Relaxed structures: Ba2VPO7

One point defect at a time was put into Ba2VPO7: O vacancy (site 1 of 5); O interstitial; H interstitial. The perfect cell has 33 atoms. Its lattice was held, and the atoms relaxed.

Ba2VPO7 (Cm), relaxed in HSE06:
{"group": "Cm", "cell": {"a": 7.738, "b": 10.187, "c": 4.991, "beta": 99.72}, "sites": [["Ba", "4b", 0.0062, 0.1972, 0.9951], ["O", "2a", 0.0368, 0.5, 0.4995], ["O", "2a", 0.1762, 0, 0.2696], ["O", "2a", 0.3603, 0.5, 0.6725], ["O", "4b", 0.2374, 0.3754, 0.245], ["O", "4b", 0.2781, 0.1346, 0.7377], ["P", "2a", 0.2257, 0.5, 0.4118], ["V", "2a", 0.3136, 0, 0.5637]]}

Ba2VPO7 (Cm), relaxed in PBEsol:
{"group": "Cm", "cell": {"a": 7.706, "b": 10.103, "c": 4.946, "beta": 99.62}, "sites": [["Ba", "4b", 0.0068, 0.1993, 0.995], ["O", "2a", 0.0366, 0.5, 0.5014], ["O", "2a", 0.1734, 0, 0.2605], ["O", "2a", 0.3631, 0.5, 0.6802], ["O", "4b", 0.2406, 0.3734, 0.2453], ["O", "4b", 0.274, 0.1371, 0.7373], ["P", "2a", 0.2288, 0.5, 0.4141], ["V", "2a", 0.3114, 0, 0.5612]]}

Ba2VPO7 (Cm), relaxed in r2SCAN:
{"group": "Cm", "cell": {"a": 7.762, "b": 10.134, "c": 4.956, "beta": 99.3}, "sites": [["Ba", "4b", 0.0058, 0.2009, 0.997], ["O", "2a", 0.039, 0.5, 0.5086], ["O", "2a", 0.1806, 0, 0.2539], ["O", "2a", 0.3618, 0.5, 0.6805], ["O", "4b", 0.2399, 0.3746, 0.2503], ["O", "4b", 0.2715, 0.1368, 0.7296], ["P", "2a", 0.2284, 0.5, 0.4187], ["V", "2a", 0.3118, 0, 0.5573]]}

Ba2VPO7 (Cm), relaxed in r2SCAN+rVV10:
{"group": "Cm", "cell": {"a": 7.745, "b": 9.983, "c": 4.913, "beta": 98.82}, "sites": [["Ba", "4b", 0.005, 0.2052, 0.9986], ["O", "2a", 0.0409, 0.5, 0.5196], ["O", "2a", 0.1869, 0, 0.2383], ["O", "2a", 0.3636, 0.5, 0.6896], ["O", "4b", 0.2428, 0.373, 0.2568], ["O", "4b", 0.2645, 0.1392, 0.7188], ["P", "2a", 0.2308, 0.5, 0.4269], ["V", "2a", 0.3094, 0, 0.5499]]}

A neutral O vacancy (site 1 of 5) in Ba2VPO7 (Cm), 33-atom cell, spin-polarized, relaxed in HSE06:
32
Lattice="-7.0063 0 -4.7607 -4.5981 -5.0936 5.0251 -4.5981 5.0936 5.0251" pbc="T T T"
O -6.026 0 -3.236
O -3.756 0 -2.06
P -5.311 0 -1.877
O -8.926 0 -1.186
O -5.659 -1.273 -1.089
O -5.659 1.273 -1.089
Ba -7.774 -1.99 0.25
Ba -7.774 1.99 0.25
Ba -11.604 -3.048 0.321
Ba -11.604 3.048 0.321
O -2.289 -1.358 1.252
O -2.289 1.358 1.252
O -10.112 -1.373 1.532
O -10.112 1.373 1.532
O -6.945 0 1.873
V -2.727 0 2.133
V -10.531 0 2.394
O -4.509 0 2.456
O -12.305 0 2.704
P -5.993 0 3.063
P -13.824 0 3.192
O -9.712 0 3.832
O -6.143 -1.263 3.91
O -6.143 1.263 3.91
O -14.022 -1.27 4.023
O -14.022 1.27 4.023
Ba -8.544 -2.045 5.098
Ba -8.544 2.045 5.098
O -10.724 -1.537 6.521
O -10.724 1.537 6.521
O -7.692 0 6.709
V -11.303 0 7.032

A neutral O vacancy (site 1 of 5) in Ba2VPO7 (Cm), 33-atom cell, spin-polarized, relaxed in PBEsol:
32
Lattice="-6.9834 0 -4.7274 -4.5736 -5.0517 4.9759 -4.5736 5.0517 4.9759" pbc="T T T"
O -5.958 0 -3.258
O -3.713 0 -1.974
P -5.29 0 -1.865
O -5.665 -1.284 -1.086
O -8.878 0 -1.133
O -5.665 1.284 -1.086
Ba -7.76 -2.007 0.23
Ba -7.76 2.007 0.23
Ba -11.565 -3.025 0.3
Ba -11.565 3.025 0.3
O -2.255 -1.372 1.249
O -2.255 1.372 1.249
O -10.04 -1.388 1.499
O -10.04 1.388 1.499
O -6.939 0 1.806
V -2.706 0 2.132
V -10.471 0 2.362
O -4.493 0 2.422
O -12.249 0 2.639
P -5.997 0 3.017
P -13.787 0 3.114
O -9.659 0 3.826
O -13.986 -1.281 3.945
O -6.149 -1.273 3.866
O -13.986 1.281 3.945
O -6.149 1.273 3.866
Ba -8.499 -2.052 5.025
Ba -8.499 2.052 5.025
O -10.657 -1.518 6.481
O -10.657 1.518 6.481
O -7.664 0 6.576
V -11.194 0 7.058

A neutral O vacancy (site 1 of 5) in Ba2VPO7 (Cm), 33-atom cell, spin-polarized, relaxed in r2SCAN:
32
Lattice="-7.0492 0 -4.7618 -4.5917 -5.0669 4.9754 -4.5917 5.0669 4.9754" pbc="T T T"
O -5.979 0 -3.299
O -3.764 0 -1.996
P -5.336 0 -1.904
O -5.722 -1.276 -1.133
O -9.004 0 -1.147
O -5.722 1.276 -1.133
Ba -11.636 -3.02 0.249
Ba -7.807 -2.03 0.213
Ba -7.807 2.03 0.213
Ba -11.636 3.02 0.249
O -2.263 -1.369 1.263
O -2.263 1.369 1.263
O -6.104 -3.532 1.549
O -10.09 -1.389 1.514
O -10.09 1.389 1.514
O -6.104 3.532 1.549
O -6.982 0 1.813
V -2.729 0 2.137
V -10.555 0 2.352
O -4.534 0 2.383
O -12.352 0 2.534
P -13.872 0 3.045
P -6.022 0 3
O -6.166 -1.263 3.849
O -6.166 1.263 3.849
O -14.054 -1.272 3.879
O -9.818 0 3.851
O -14.054 1.272 3.879
Ba -8.549 -2.071 4.996
Ba -8.549 2.071 4.996
O -7.705 0 6.568
V -11.242 0 7.073

A neutral O vacancy (site 1 of 5) in Ba2VPO7 (Cm), 33-atom cell, spin-polarized, relaxed in r2SCAN+rVV10:
32
Lattice="-7.0569 0 -4.7588 -4.5595 -4.9917 4.9173 -4.5595 4.9917 4.9173" pbc="T T T"
O -5.832 0 -3.372
P -5.314 0 -1.928
O -3.735 0 -1.873
O -5.765 -1.274 -1.193
O -5.765 1.274 -1.193
O -9.074 0 -1.123
Ba -11.588 -2.945 0.204
Ba -7.799 -2.046 0.175
Ba -7.799 2.046 0.175
Ba -11.588 2.945 0.204
O -2.217 -1.367 1.267
O -2.217 1.367 1.267
O -10.007 -1.393 1.534
O -10.007 1.393 1.534
O -6.065 -3.456 1.574
O -6.065 3.456 1.574
O -7 0 1.765
V -2.72 0 2.121
O -12.335 0 2.341
V -10.528 0 2.328
O -4.538 0 2.261
P -13.848 0 2.883
P -6.009 0 2.924
O -14.016 -1.272 3.719
O -14.016 1.272 3.719
O -6.13 -1.26 3.781
O -6.13 1.26 3.781
O -9.911 0 3.88
Ba -8.513 -2.079 4.888
Ba -8.513 2.079 4.888
O -7.689 0 6.415
V -11.154 0 7.045

A neutral O interstitial in Ba2VPO7 (Cm), 33-atom cell, relaxed in HSE06:
34
Lattice="-7.0063 0 -4.7607 -4.5981 -5.0936 5.0251 -4.5981 5.0936 5.0251" pbc="T T T"
O -5.918 0.046 -3.25
P -5.327 -0.161 -1.862
O -5.994 -1.37 -1.175
O -8.961 0.025 -1.156
O -5.375 1.106 -1.015
Ba -7.723 2.059 0.014
Ba -7.97 -1.96 0.371
Ba -11.74 2.962 0.768
O -2.29 1.344 1.253
O -2.535 -1.387 1.377
O -10.333 -1.394 1.533
O -9.842 1.32 1.499
O -6.966 0.097 1.838
O -6.024 -3.564 1.963
V -2.81 0.051 2.181
V -10.53 0.051 2.34
O -12.278 0.528 2.449
O -7.36 -3.454 2.495
O -4.565 0.248 2.515
O -8.413 4.417 3.047
P -13.741 0.186 3.053
P -6.06 0.173 3.06
O -13.672 -1.165 3.742
O -9.817 -0.037 3.841
O -5.74 4.7 3.83
O -6.177 -1.065 3.945
O -6.28 1.463 3.854
O -14.016 1.342 4.015
Ba -4.714 -3.144 4.811
Ba -8.603 2.134 4.868
Ba -8.464 -1.939 5.145
O -10.927 -1.16 6.329
O -7.694 0.198 6.628
V -11.301 -0.127 7.561

A neutral O interstitial in Ba2VPO7 (Cm), 33-atom cell, relaxed in PBEsol:
34
Lattice="-6.9834 0 -4.7274 -4.5736 -5.0517 4.9759 -4.5736 5.0517 4.9759" pbc="T T T"
O -5.88 0.083 -3.282
P -5.319 -0.152 -1.876
O -6.014 -1.378 -1.223
O -8.894 -0.008 -1.126
O -5.353 1.108 -1
Ba -7.693 2.055 -0.021
Ba -7.927 -1.966 0.399
Ba -11.707 2.931 0.817
O -2.234 1.33 1.233
O -2.551 -1.418 1.356
O -10.281 -1.423 1.465
O -9.768 1.319 1.466
O -6.939 0.119 1.79
O -5.986 -3.505 1.983
V -2.787 0.039 2.172
V -10.476 0.031 2.29
O -12.223 0.519 2.367
O -4.534 0.282 2.507
O -7.329 -3.411 2.553
P -13.696 0.192 2.995
P -6.049 0.203 3.036
O -8.371 4.353 3.011
O -13.637 -1.178 3.666
O -9.766 -0.071 3.811
O -6.271 1.507 3.823
O -5.679 4.628 3.819
O -6.174 -1.04 3.93
O -13.928 1.354 3.976
Ba -4.702 -3.117 4.703
Ba -8.591 2.114 4.787
Ba -8.424 -1.943 5.136
O -10.852 -1.155 6.231
O -7.695 0.238 6.542
V -11.236 -0.138 7.499

A neutral O interstitial in Ba2VPO7 (Cm), 33-atom cell, relaxed in r2SCAN:
34
Lattice="-7.0492 0 -4.7618 -4.5917 -5.0669 4.9754 -4.5917 5.0669 4.9754" pbc="T T T"
O -5.887 0.105 -3.306
P -5.35 -0.141 -1.903
O -6.07 -1.35 -1.263
O -9.041 -0.031 -1.132
O -5.377 1.108 -1.026
Ba -7.754 2.055 -0.078
Ba -7.977 -1.989 0.391
Ba -11.77 2.946 0.777
O -2.206 1.311 1.257
O -2.574 -1.43 1.365
O -10.349 -1.433 1.471
O -9.83 1.311 1.494
O -6.989 0.137 1.789
O -6.032 -3.527 1.957
V -2.813 0.028 2.171
V -10.558 0.018 2.29
O -12.318 0.491 2.324
O -4.577 0.311 2.432
O -7.359 -3.419 2.575
P -13.787 0.191 2.947
P -6.07 0.225 3.004
O -8.43 4.37 2.999
O -13.759 -1.18 3.606
O -9.882 -0.094 3.822
O -6.276 1.521 3.792
O -5.725 4.642 3.803
O -6.174 -1.01 3.898
O -13.997 1.34 3.934
Ba -4.706 -3.104 4.675
Ba -8.636 2.115 4.743
Ba -8.459 -1.963 5.155
O -10.933 -1.163 6.23
O -7.72 0.259 6.54
V -11.304 -0.141 7.491

A neutral O interstitial in Ba2VPO7 (Cm), 33-atom cell, relaxed in r2SCAN+rVV10:
34
Lattice="-7.0569 0 -4.7588 -4.5595 -4.9917 4.9173 -4.5595 4.9917 4.9173" pbc="T T T"
O -5.816 0.128 -3.364
P -5.338 -0.123 -1.942
O -6.111 -1.312 -1.328
O -9.126 -0.072 -1.102
O -5.366 1.124 -1.063
Ba -7.755 2.027 -0.156
Ba -7.943 -1.991 0.387
Ba -11.752 2.894 0.757
O -2.084 1.281 1.282
O -10.287 -1.469 1.436
O -2.619 -1.433 1.36
O -9.785 1.291 1.498
O -6.98 0.173 1.731
O -6.001 -3.472 1.923
V -10.528 -0.022 2.248
V -2.807 0.034 2.158
O -12.297 0.406 2.193
O -4.562 0.462 2.3
O -7.307 -3.356 2.588
P -13.765 0.175 2.836
P -6.033 0.288 2.923
O -8.396 4.287 2.962
O -13.8 -1.196 3.498
O -6.266 1.565 3.733
O -6.066 -0.955 3.806
O -9.906 -0.143 3.8
O -13.904 1.335 3.818
O -5.676 4.56 3.768
Ba -4.641 -3.032 4.564
Ba -8.639 2.073 4.643
Ba -8.405 -1.982 5.132
O -10.872 -1.189 6.151
O -7.705 0.276 6.441
V -11.232 -0.161 7.408

A neutral H interstitial in Ba2VPO7 (Cm), 33-atom cell, spin-polarized, relaxed in HSE06:
34
Lattice="-7.0063 0 -4.7607 -4.5981 -5.0936 5.0251 -4.5981 5.0936 5.0251" pbc="T T T"
O -6.182 0.083 -3.208
P -5.272 0.104 -1.991
O -5.404 1.446 -1.244
O -5.483 -1.106 -1.084
O -8.913 -0.036 -1.056
Ba -7.787 2.091 0.051
Ba -7.678 -1.982 0.267
Ba -11.66 3.055 0.395
O -2.359 -1.365 1.401
O -2.162 1.374 1.387
O -10.08 1.294 1.456
O -9.976 -1.741 1.711
O -6.852 0.121 1.719
V -2.692 0.037 2.238
H -10.012 -2.412 2.426
O -8.376 -5.062 2.495
V -10.361 -0.005 2.495
O -4.477 0.178 2.512
O -12.207 -0.373 2.794
P -6.004 0.098 2.985
P -13.678 -0.038 3.222
O -6.175 -1.206 3.768
O -9.51 -0.014 3.935
O -6.246 1.331 3.852
O -14.165 -1.256 4.03
O -13.721 1.246 4.063
Ba -4.573 -3.125 4.773
Ba -8.468 2.073 5.088
Ba -8.384 -1.937 5.332
O -10.782 -1.365 6.403
O -10.679 1.393 6.537
O -7.524 0.136 6.721
V -11.183 -0.013 7.294
O -10.433 -0.097 8.772

A neutral H interstitial in Ba2VPO7 (Cm), 33-atom cell, spin-polarized, relaxed in PBEsol:
34
Lattice="-6.9834 0 -4.7274 -4.5736 -5.0517 4.9759 -4.5736 5.0517 4.9759" pbc="T T T"
O -6.184 0.111 -3.223
P -5.272 0.118 -1.997
O -5.37 1.482 -1.257
O -5.507 -1.085 -1.073
O -8.864 -0.051 -1.014
Ba -7.761 2.111 -0.03
Ba -7.658 -1.958 0.34
Ba -11.63 3.005 0.443
O -2.366 -1.385 1.392
O -2.08 1.376 1.37
O -10.007 1.279 1.452
O -9.982 -1.77 1.68
O -6.822 0.191 1.65
V -2.663 0.043 2.227
O -8.341 -5.042 2.434
H -10.015 -2.449 2.425
V -10.314 -0.036 2.472
O -4.444 0.246 2.476
O -12.154 -0.48 2.76
P -5.99 0.139 2.936
P -13.619 -0.043 3.177
O -6.161 -1.193 3.692
O -6.236 1.361 3.833
O -9.426 -0.042 3.896
O -14.182 -1.254 3.969
O -13.598 1.238 4.039
Ba -4.536 -3.108 4.647
Ba -8.455 2.085 4.994
Ba -8.315 -1.927 5.326
O -10.704 -1.383 6.303
O -10.58 1.397 6.502
O -7.473 0.19 6.629
V -11.118 -0.035 7.223
O -10.389 -0.145 8.726

A neutral H interstitial in Ba2VPO7 (Cm), 33-atom cell, spin-polarized, relaxed in r2SCAN:
34
Lattice="-7.0492 0 -4.7618 -4.5917 -5.0669 4.9754 -4.5917 5.0669 4.9754" pbc="T T T"
O -6.234 0.159 -3.235
P -5.306 0.131 -2.03
O -5.374 1.465 -1.257
O -5.549 -1.085 -1.137
O -9.022 -0.086 -0.998
Ba -7.819 2.131 -0.124
Ba -7.679 -1.97 0.352
Ba -11.725 3.019 0.46
O -2.417 -1.401 1.425
O -2.042 1.361 1.437
O -10.084 1.29 1.48
O -10.047 -1.768 1.618
O -6.87 0.239 1.637
H -10.076 -2.436 2.341
V -2.692 0.036 2.251
O -8.412 -5.05 2.371
O -4.484 0.309 2.405
V -10.391 -0.052 2.466
O -12.245 -0.517 2.742
P -6.011 0.17 2.896
P -13.695 -0.037 3.134
O -6.161 -1.174 3.621
O -6.244 1.362 3.821
O -14.311 -1.221 3.915
O -9.521 -0.102 3.904
O -13.63 1.234 3.993
Ba -4.53 -3.119 4.572
Ba -8.494 2.087 4.924
Ba -8.354 -1.966 5.369
O -10.778 -1.413 6.327
O -10.605 1.365 6.525
O -7.463 0.221 6.622
V -11.194 -0.056 7.226
O -10.52 -0.166 8.752

A neutral H interstitial in Ba2VPO7 (Cm), 33-atom cell, spin-polarized, relaxed in r2SCAN+rVV10:
34
Lattice="-7.0569 0 -4.7588 -4.5595 -4.9917 4.9173 -4.5595 4.9917 4.9173" pbc="T T T"
O -6.243 0.186 -3.254
P -5.307 0.123 -2.059
O -5.606 -1.071 -1.153
O -9.103 -0.101 -0.96
Ba -7.801 2.129 -0.227
Ba -7.657 -1.944 0.391
Ba -11.721 2.954 0.47
O -2.457 -1.409 1.45
O -10.047 -1.755 1.535
O -10.014 1.313 1.501
O -1.933 1.34 1.479
O -6.861 0.32 1.561
H -10.056 -2.424 2.262
V -2.682 0.047 2.253
O -4.461 0.454 2.273
O -8.396 4.914 2.269
V -10.355 -0.063 2.423
O -12.217 -0.554 2.644
P -5.971 0.229 2.795
P -13.652 -0.025 3.03
O -6.068 -1.147 3.464
O -9.863 -3.532 3.626
O -14.318 -1.188 3.803
O -6.214 1.37 3.777
O -5.966 4.799 3.779
O -9.494 -0.168 3.862
O -13.535 1.236 3.896
Ba -4.47 -3.07 4.438
Ba -8.477 2.073 4.793
Ba -8.286 -1.988 5.345
O -10.69 -1.464 6.267
O -7.401 0.262 6.517
O -10.534 1.313 6.458
V -11.14 -0.108 7.145
